Crystal record: MoWSi6C8 (Amm2)

This crystal was modelled from MoSi3C4 (Pmm2; itself made from SiC by substitution) by rearranging the Si and Mo atoms into a pattern of space group Aem2, then replacing 50% of the Mo by W in an ordered pattern.

The geometry is from r2SCAN (VASP, 520 eV cutoff) under symmetry constraints. Values from PBEsol (VASP) follow a separate relaxation.

Computing times, on virtual CPUs of a shared Intel Xeon server
Method | k-points | One run
r2SCAN (VASP) | 6×6×5 | not given
r2SCAN (GPAW) | 6×6×5 | 4.4 min on 8 CPUs
PBEsol (VASP) | 6×6×5 | not given
r2SCAN+rVV10 (VASP) | 6×6×5 | not given
PBEsol+DMFT (w2dynamics) | 6×6×6 | not given
One run is the wall time to compute the 16-atom cell from scratch, at fixed geometry with those k-points, plus any analysis of its bands, orbitals and charges, which differs between methods. DMFT's k-points and times are for primitive cells, which can have fewer atoms, and one run covers its bands and all the iterations of its loop.

The formation energy's elemental references include diamond-cubic C. The density of states is a broadened average over interpolated bands, and can be 20% or more from the value at the Fermi level itself.

The crystal is orthorhombic (Amm2). Its primitive cell in fractional coordinates:
a, b, c = 5.475, 5.475, 6.338 Å; α, β, γ = 90°, 90°, 70.73°
C 0.9947 0.9947 0.0135
C 0.4953 0.4953 0.5116
C 0.9947 0.9947 0.4865
C 0.4953 0.4953 0.9884
C 0.0163 0.4923 0.25
C 0.5188 0.9928 0.75
C 0.4923 0.0163 0.25
C 0.9928 0.5188 0.75
Si 0.1237 0.1237 0.25
Si 0.6263 0.6263 0.75
Si 0.6266 0.1233 0.9995
Si 0.1233 0.6266 0.5005
Si 0.1233 0.6266 0.9995
Si 0.6266 0.1233 0.5005
W 0.6246 0.6246 0.25
Mo 0.1253 0.1253 0.75

At 0 K, the machine-learned potential MACE-MPA-0 finds no imaginary vibration in a supercell of 64 atoms. In r2SCAN it is unstable against its elements.

Property | Method and value
Formation energy (eV/atom) | r2SCAN gives 0.162, PBEsol gives 0.223
Volume per atom (Å³) | r2SCAN gives 11.21, PBEsol gives 11.14
Density of states within 0.4 eV of E_F (states/eV per atom) | r2SCAN gives 0.50, PBEsol gives 0.51

It has no band gap in r2SCAN, and the states at the Fermi level are mainly Mo d and W d. GAM in the program VASP disagrees on the formation energy, giving 0.517 eV/atom. Dynamical mean-field theory (PBEsol+DMFT in w2dynamics; U = 3.2 eV and J = 0.53 eV on Mo d) describes the paramagnet at 600 K. Such results depend on U and J. The paramagnet is a bad metal, in which d electrons of Mo scatter too strongly to form quasiparticles, so it has no mass enhancement. It has unscreened d moments of up to 1.1 μB.